Relaxed structures: Nb2WMoS8

Biaxial strain was applied to Nb2WMoS8 in the (100) plane. Positive strain is tensile. Indices refer to the conventional cell of the ordered crystal (Cm). The atoms and the rest of the lattice relaxed, so that the only stress is the imposed one.

Nb2WMoS8 (Cm), -1.2% biaxial strain in the (100) plane, relaxed in PBE+D3(BJ) (VASP):
{"group": "Cm", "cell": {"a": 11.91, "b": 3.193, "c": 11.086, "beta": 98.87}, "sites": [["Mo", "2a", 0.0009, 0.5, 0.7491], ["Nb", "2a", 0.0007, 0, 0.5025], ["Nb", "2a", 0.0009, 0, 0.0013], ["S", "2a", 0.1331, 0, 0.3532], ["S", "2a", 0.1332, 0, 0.8532], ["S", "2a", 0.1356, 0.5, 0.6082], ["S", "2a", 0.136, 0.5, 0.1076], ["S", "2a", 0.3662, 0, 0.0628], ["S", "2a", 0.3664, 0, 0.5639], ["S", "2a", 0.369, 0.5, 0.3093], ["S", "2a", 0.3691, 0.5, 0.8095], ["W", "2a", 0.0008, 0.5, 0.2481]]}

Nb2WMoS8 (Cm), -2.4% biaxial strain in the (100) plane, relaxed in PBE+D3(BJ) (VASP):
{"group": "Cm", "cell": {"a": 11.953, "b": 3.154, "c": 10.951, "beta": 98.7}, "sites": [["Mo", "2a", 0.001, 0.5, 0.7491], ["Nb", "2a", 0.0007, 0, 0.5025], ["Nb", "2a", 0.001, 0, 0.0012], ["S", "2a", 0.1338, 0, 0.3535], ["S", "2a", 0.134, 0, 0.8534], ["S", "2a", 0.1364, 0.5, 0.6081], ["S", "2a", 0.1368, 0.5, 0.1075], ["S", "2a", 0.3654, 0, 0.0626], ["S", "2a", 0.3656, 0, 0.5638], ["S", "2a", 0.3683, 0.5, 0.3094], ["S", "2a", 0.3684, 0.5, 0.8095], ["W", "2a", 0.0009, 0.5, 0.2481]]}

Nb2WMoS8 (Cm), -3.6% biaxial strain in the (100) plane, relaxed in PBE+D3(BJ) (VASP):
{"group": "Cm", "cell": {"a": 12.006, "b": 3.115, "c": 10.817, "beta": 98.56}, "sites": [["Mo", "2a", 0.0011, 0.5, 0.7491], ["Nb", "2a", 0.0007, 0, 0.5026], ["Nb", "2a", 0.001, 0, 0.0012], ["S", "2a", 0.1343, 0, 0.3539], ["S", "2a", 0.1346, 0, 0.8536], ["S", "2a", 0.1371, 0.5, 0.6081], ["S", "2a", 0.1375, 0.5, 0.1074], ["S", "2a", 0.3647, 0, 0.0623], ["S", "2a", 0.3648, 0, 0.5637], ["S", "2a", 0.3677, 0.5, 0.3095], ["S", "2a", 0.3679, 0.5, 0.8094], ["W", "2a", 0.0009, 0.5, 0.248]]}

Nb2WMoS8 (Cm), -3.6% biaxial strain in the (100) plane, other dimensions held, relaxed in PBE+D3(BJ) (VASP):
{"group": "Cm", "cell": {"a": 11.859, "b": 3.115, "c": 10.817, "beta": 98.74}, "sites": [["Mo", "2a", 0.001, 0.5, 0.7492], ["Nb", "2a", 0.0007, 0, 0.5024], ["Nb", "2a", 0.001, 0, 0.001], ["S", "2a", 0.1358, 0, 0.3543], ["S", "2a", 0.1361, 0, 0.854], ["S", "2a", 0.1385, 0.5, 0.6085], ["S", "2a", 0.139, 0.5, 0.1079], ["S", "2a", 0.3633, 0, 0.0619], ["S", "2a", 0.3634, 0, 0.5632], ["S", "2a", 0.3662, 0.5, 0.309], ["S", "2a", 0.3664, 0.5, 0.809], ["W", "2a", 0.0009, 0.5, 0.2482]]}
